Relaxed structures: Fe2CoNi

Biaxial strain was applied to Fe2CoNi in the (001) plane. Positive strain is tensile. The atoms and the rest of the lattice relaxed, so that the only stress is the imposed one.

Fe2CoNi (P4/mmm), spin-polarized, relaxed in PBEsol (VASP):
{"group": "P4/mmm", "cell": {"a": 2.87, "c": 5.328}, "sites": [["Co", "1c", 0.5, 0.5, 0], ["Fe", "2g", 0, 0, 0.249], ["Ni", "1d", 0.5, 0.5, 0.5]]}

Fe2CoNi (P4/mmm), -2% biaxial strain in the (001) plane, spin-polarized, relaxed in PBEsol (VASP):
{"group": "P4/mmm", "cell": {"a": 2.812, "c": 5.529}, "sites": [["Co", "1c", 0.5, 0.5, 0], ["Fe", "2g", 0, 0, 0.2475], ["Ni", "1d", 0.5, 0.5, 0.5]]}

Fe2CoNi (P4/mmm), -1% biaxial strain in the (001) plane, spin-polarized, relaxed in PBEsol (VASP):
{"group": "P4/mmm", "cell": {"a": 2.841, "c": 5.418}, "sites": [["Co", "1c", 0.5, 0.5, 0], ["Fe", "2g", 0, 0, 0.2483], ["Ni", "1d", 0.5, 0.5, 0.5]]}

Fe2CoNi (P4/mmm), +1% biaxial strain in the (001) plane, spin-polarized, relaxed in PBEsol (VASP):
{"group": "P4/mmm", "cell": {"a": 2.898, "c": 5.254}, "sites": [["Co", "1c", 0.5, 0.5, 0], ["Fe", "2g", 0, 0, 0.2496], ["Ni", "1d", 0.5, 0.5, 0.5]]}

Fe2CoNi (P4/mmm), +2% biaxial strain in the (001) plane, spin-polarized, relaxed in PBEsol (VASP):
{"group": "P4/mmm", "cell": {"a": 2.927, "c": 5.194}, "sites": [["Co", "1c", 0.5, 0.5, 0], ["Fe", "2g", 0, 0, 0.25], ["Ni", "1d", 0.5, 0.5, 0.5]]}

Fe2CoNi (P4/mmm), +2% biaxial strain in the (001) plane, other dimensions held, spin-polarized, relaxed in PBEsol (VASP):
{"group": "P4/mmm", "cell": {"a": 2.927, "c": 5.328}, "sites": [["Co", "1c", 0.5, 0.5, 0], ["Fe", "2g", 0, 0, 0.2493], ["Ni", "1d", 0.5, 0.5, 0.5]]}
